Crystal record: SrMgAg (I4/mmm)

SrMgAg was built from BaMgAg (I4/mmm) by replacing Ba by Sr.

Structure relaxed by r2SCAN in a DFT program. Relaxed separately: PBEsol.

Computing times, on virtual CPUs of a shared AMD EPYC server
Method | k-points | One run
r2SCAN | 7×7×7 | 58 s on 1 CPU
PBEsol | 7×7×7 | 29 s on 1 CPU
HSEsol | 6×6×6 | 68 s on 4 CPUs
One run is the wall time to compute the 6-atom cell from scratch, at fixed geometry with those k-points, plus any analysis of its bands, orbitals and charges, which differs between methods.

The plasma energy is the unscreened one, from the bands' slopes on the Fermi surface, which was sampled on a fine grid of its own, and not on the k-mesh. It is not the plasmon's energy, which is shifted by transitions between bands. Among metals that have been measured, Drude fits to optical data mostly come within 10% of such values for simple and noble metals. They are up to about 40% lower for transition metals and their compounds, and lower still for strongly correlated ones. The mean over directions is a root mean square, and can be far from the value in any one direction: here the values in the basal plane and along c differ by a factor of up to 1.7. The resistivity is only the part that phonons cause in a perfect, ordered crystal, by the Boltzmann equation with harmonic phonons and no thermal expansion. In tests, half of 74 compounds measured 1.1 to 2 times r2SCAN's value, or 1.2 to 2.1 times PBEsol's, in part from their defects. A quarter measured more, carbides often several times as much, and a few about a third less than was computed. The mean over directions is the inverse of the mean conductivity, and is near a polycrystal's value.

The crystal is tetragonal (I4/mmm). Its primitive cell in POSCAR format:
SrMgAg
1.0
0 -4.6115 0
-4.6115 0 0
2.3058 -2.3058 -8.0683
Mg Ag Sr
2 2 2
Direct
0.5 0 0
0 0.5 0
0.3923 0.6077 0.2155
0.6077 0.3923 0.7845
0.1722 0.8278 0.6556
0.8278 0.1722 0.3444

Property | Method and value
Formation energy (eV/atom) | r2SCAN gives −0.206, PBEsol gives −0.217
Volume per atom (Å³) | r2SCAN gives 28.60, PBEsol gives 27.61
Resistivity from phonons at 300 K (mean over directions), in μΩ cm | r2SCAN gives 15.2, PBEsol gives 14.2
Drude plasma energy (mean over directions), in eV | r2SCAN gives 4.88, PBEsol gives 4.75

It has no band gap in r2SCAN. It has none in HSEsol either.

At 0 K, r2SCAN finds no imaginary vibration in a supercell of 162 atoms.